Relaxed structures: Mg2Zn2S3Se

One point defect at a time was put into Mg2Zn2S3Se: S vacancy (next to 1 Mg and 3 Zn); Mg interstitial. The perfect cell has 32 atoms. Its lattice was held, and the atoms relaxed.

Mg2Zn2S3Se (P3m1), relaxed in PBEsol (VASP):
{"group": "P3m1", "cell": {"a": 3.927, "c": 12.957}, "sites": [["Mg", "1a", 0, 0, 0.5138], ["Mg", "1c", "2/3", "1/3", 0.2351], ["S", "1a", 0, 0, 0.812], ["S", "1b", "1/3", "2/3", 0.5782], ["S", "1c", "2/3", "1/3", 0.0461], ["Se", "1a", 0, 0, 0.3162], ["Zn", "1a", 0, 0, 0.9913], ["Zn", "1b", "1/3", "2/3", 0.7573]]}

A neutral S vacancy (next to 1 Mg and 3 Zn) in Mg2Zn2S3Se (P3m1), 32-atom cell, relaxed in PBEsol (VASP):
31
Lattice="7.8534 0 0 -3.9267 6.8013 0 0 0 12.9566" pbc="T T T"
Zn 1.444 2.613 0.034
Zn -2.045 3.574 0.111
Zn 0.604 6.482 0.242
S 1.979 3.314 2.283
S 0.04 0.018 2.357
S -1.945 3.39 2.432
S 0.043 6.757 2.422
Zn 3.935 2.252 3.099
Zn 2.037 5.596 3.101
Zn -1.973 5.65 3.12
Zn 0.041 2.251 3.153
S 3.919 2.239 5.435
S -1.949 5.69 5.447
S 0.016 2.28 5.466
S 1.97 5.638 5.451
Mg 5.878 3.407 6.246
Mg 0.005 0.008 6.292
Mg 1.984 3.376 6.36
Mg 0.006 6.796 6.367
Se 5.84 3.447 8.802
Se 7.789 0.097 8.862
Se 1.959 3.42 8.944
Se 3.708 0.111 8.981
Mg 5.78 1.183 9.874
Mg -0.049 4.582 9.865
Mg 3.935 4.634 9.934
Mg 1.75 1.232 10.217
S 5.919 1.255 12.327
S 0.041 4.458 12.317
S 4.03 4.813 12.331
Zn 0.257 0.276 12.925

A neutral Mg interstitial in Mg2Zn2S3Se (P3m1), 32-atom cell, relaxed in PBEsol (VASP):
33
Lattice="7.8534 0 0 -3.9267 6.8013 0 0 0 12.9566" pbc="T T T"
Mg 0.101 0.058 0.149
Zn 3.966 0.057 0.191
Zn 2.032 3.406 0.191
Zn -1.917 3.428 0.349
S 3.985 0.035 2.498
S 2.022 3.434 2.498
S 0.071 0.041 2.559
S -1.9 3.437 2.621
Zn 0.072 2.301 3.244
Zn 3.976 2.296 3.223
Zn -1.898 5.713 3.244
Zn 2.027 5.705 3.211
S 0.057 2.31 5.539
S 3.988 2.303 5.521
S -1.898 5.696 5.539
S 2.027 5.704 5.511
Mg 0.07 0.04 6.324
Mg 3.987 0.037 6.318
Mg 2.026 3.434 6.318
Mg -1.907 3.433 6.359
Se 3.974 0.019 8.833
Se 2.004 3.432 8.833
Se 0.105 0.061 8.852
Se -1.939 3.415 8.904
Mg 5.948 1.137 9.907
Mg 2.063 1.191 9.874
Mg 0.026 4.549 9.909
Mg 3.958 4.582 9.907
Zn 1.982 5.679 11.327
S 2.103 1.214 12.329
S 5.896 1.278 12.433
S 4.055 4.467 12.433
S -0.017 4.524 12.467
